Relaxed structures: In3GaP4

In In3GaP4, every P atom was replaced by N, As or Sb. Each began in the structure of In3GaP4, and the atoms and the lattice relaxed within its symmetry.

In3GaP4 (P3m1), relaxed in PBEsol (VASP):
{"group": "P3m1", "cell": {"a": 4.069, "c": 13.416}, "sites": [["Ga", "1b", "1/3", "2/3", 0.0005], ["In", "1b", "1/3", "2/3", 0.5006], ["In", "1c", "2/3", "1/3", 0.244], ["In", "1c", "2/3", "1/3", 0.7573], ["P", "1b", "1/3", "2/3", 0.1768], ["P", "1b", "1/3", "2/3", 0.6898], ["P", "1c", "2/3", "1/3", 0.4333], ["P", "1c", "2/3", "1/3", 0.9477]]}

In3GaAs4 (P3m1), held on the lattice of In3GaP4, relaxed in PBEsol (VASP):
{"group": "P3m1", "cell": {"a": 4.069, "c": 13.416}, "sites": [["As", "1b", "1/3", "2/3", 0.1761], ["As", "1b", "1/3", "2/3", 0.6898], ["As", "1c", "2/3", "1/3", 0.4331], ["As", "1c", "2/3", "1/3", 0.9483], ["Ga", "1b", "1/3", "2/3", 0.9987], ["In", "1b", "1/3", "2/3", 0.5012], ["In", "1c", "2/3", "1/3", 0.2444], ["In", "1c", "2/3", "1/3", 0.7584]]}
